Relaxed structures from a DFT study of InP (F-43m) with S on 3.12% of the P sites (6.1×10²⁰ cm⁻³); periodic array of neutral dopants, at the undoped r2SCAN+rVV10 lattice

They can include metastable forms, forms that only their symmetry keeps from distorting, and reference structures, such as a clean host or a free molecule. Many lattices were held, and may come from another functional.

A doped cell (32 In, 31 P and 1 S atoms), relaxed in r2SCAN on the undoped crystal's lattice:
64
Lattice="11.7714 0 0 0 11.7714 0 0 0 11.7714" pbc="T T T"
In 0 -0.001 0.01
In 5.89 0.002 0.003
In 2.947 2.946 0.011
In 8.829 2.945 -0.001
In 0.002 5.888 0.002
In 2.946 8.829 0.001
In 8.828 8.829 0
P 1.473 1.473 1.47
P 7.362 1.474 1.469
P 4.418 4.419 1.473
P 10.3 4.417 1.468
P 1.473 7.36 1.469
P 7.358 7.358 1.471
P 4.419 10.301 1.468
P 10.3 10.3 1.474
In 2.947 0 2.931
In 8.829 0.002 2.941
In 0 2.946 2.931
In 5.893 2.945 2.937
In 2.946 5.892 2.937
In 8.828 5.888 2.941
In 0.002 8.828 2.94
In 5.889 8.829 2.941
P 4.419 1.463 4.411
P 10.302 1.487 4.414
P 1.461 4.419 4.411
P 7.356 4.417 4.413
P 4.419 7.355 4.412
P 10.299 7.363 4.411
P 1.487 10.301 4.413
P 7.362 10.301 4.412
In 2.993 2.994 5.837
In 11.73 11.729 5.84
In 5.898 0 5.882
In 8.819 2.946 5.884
In 0 5.9 5.882
In 5.893 5.892 5.885
In 2.947 8.819 5.883
In 8.829 8.829 5.884
P 10.303 4.417 7.342
P 4.418 10.3 7.344
S 1.476 1.476 7.353
P 7.358 1.472 7.357
P 4.419 4.418 7.368
P 1.473 7.36 7.357
P 7.361 7.36 7.356
P 10.302 10.302 7.37
In 8.82 0 8.831
In 5.898 2.946 8.829
In 2.948 5.899 8.829
In 8.828 5.889 8.827
In -0.001 8.819 8.831
In 5.891 8.827 8.827
In 11.731 2.99 8.87
In 2.992 11.729 8.872
P 4.417 1.486 10.3
P 10.304 1.461 10.299
P 1.487 4.416 10.3
P 7.362 4.418 10.299
P 4.418 7.363 10.3
P 10.3 7.355 10.302
P 1.463 10.302 10.299
P 7.354 10.301 10.3
In 5.888 5.888 11.77
